Relaxed structures: NaH2N

In NaH2N, every H atom was replaced by Li or Rb. Each began in the structure of NaH2N, and the atoms and the lattice relaxed within its symmetry.

NaH2N (C2), relaxed in PBEsol (Quantum ESPRESSO):
{"group": "C2", "cell": {"a": 5.184, "b": 4.825, "c": 3.565, "beta": 116.58}, "sites": [["H", "4c", 0.082, 0.5374, 0.3539], ["N", "2b", 0, 0.6716, 0.5], ["Na", "2a", 0, 0.0062, 0]]}

NaH2N (C2), relaxed in WC (SIESTA):
{"group": "C2", "cell": {"a": 5.158, "b": 4.733, "c": 3.586, "beta": 116.06}, "sites": [["H", "4c", 0.0876, 0.5323, 0.358], ["N", "2b", 0, 0.6731, 0.5], ["Na", "2a", 0, 0.015, 0]]}

NaLi2N (I-4m2), unstable to distortion according to a learned potential, relaxed in WC (SIESTA):
{"group": "I-4m2", "cell": {"a": 3.729, "c": 8.21}, "sites": [["Li", "4e", 0, 0, 0.3101], ["N", "2d", 0, 0.5, 0.75], ["Na", "2a", 0, 0, 0]]}
